Relaxed structures: NaInSe2

One point defect at a time was put into NaInSe2: Na-on-In antisite; H interstitial; Cu interstitial. The perfect cell has 28 atoms. Its lattice was held, and the atoms relaxed.

NaInSe2 (R-3m), relaxed in PBEsol (GPAW):
{"group": "R-3m", "cell": {"a": 3.967, "c": 20.874}, "sites": [["In", "3a", 0, 0, 0], ["Na", "3b", 0, 0, 0.5], ["Se", "6c", 0, 0, 0.2597]]}

A neutral Na-on-In antisite in NaInSe2 (R-3m), 28-atom cell, relaxed in PBEsol (GPAW):
{"group": "R-3", "cell": {"a": 10.495, "c": 20.874}, "sites": [["In", "18f", 0.0488, 0.8071, 0.6668], ["Na", "3a", 0, 0, 0], ["Na", "3b", 0, 0, 0.5], ["Na", "18f", 0.051, 0.8167, 0.1643], ["Se", "6c", 0, 0, 0.2607], ["Se", "18f", 0.046, 0.8101, 0.4075], ["Se", "18f", 0.0513, 0.7957, 0.9227]]}

A neutral H interstitial in NaInSe2 (R-3m), 28-atom cell, relaxed in PBEsol (GPAW):
29
Lattice="-5.9501 1.1451 6.958 3.9667 4.5804 6.958 -1.9834 5.7255 -6.958" pbc="T T T"
H -1.36 2.293 -1.669
Se -1.949 5.677 -1.49
In -3.937 6.914 0.007
In 0.039 6.882 0.004
In -2.116 3.578 0.276
Se -1.884 1.15 1.492
Se -5.939 8.039 1.528
Se -1.94 8.036 1.541
Se 0.035 4.572 1.567
Se 2.021 8.002 1.571
Se -4.041 4.668 1.677
Na -3.821 2.203 3.39
Na 2.017 5.613 3.363
Na 0.029 2.265 3.508
Na -5.968 5.803 3.529
Na -1.925 5.776 3.517
Na -3.909 9.145 3.472
Na 0.057 9.153 3.47
Se -5.788 3.324 5.226
Se -1.999 3.44 5.381
Se 2.035 3.417 5.375
Se -3.922 6.862 5.425
Se 0.151 6.892 5.42
Se -1.907 10.277 5.402
In 0.067 4.568 6.907
In -3.894 11.377 6.944
In -3.858 4.646 7.05
In -1.946 8.022 6.962
Se -1.867 5.734 8.51

A neutral Cu interstitial in NaInSe2 (R-3m), 28-atom cell, relaxed in PBEsol (GPAW):
{"group": "R3", "cell": {"a": 10.495, "c": 20.874}, "sites": [["Cu", "3a", 0, 0, 0.0581], ["In", "3a", 0, 0, 0.1775], ["In", "9b", 0.047, 0.8107, 0.8114], ["In", "9b", 0.1428, 0.4311, 0.1409], ["Na", "3a", 0, 0, 0.6426], ["Na", "9b", 0.0505, 0.8064, 0.3112], ["Na", "9b", 0.1422, 0.4138, 0.6436], ["Se", "3a", 0, 0, 0.3995], ["Se", "3a", 0, 0, 0.8878], ["Se", "9b", 0.0444, 0.8093, 0.549], ["Se", "9b", 0.0482, 0.8043, 0.0674], ["Se", "9b", 0.1303, 0.4151, 0.8901], ["Se", "9b", 0.1441, 0.4317, 0.4035]]}
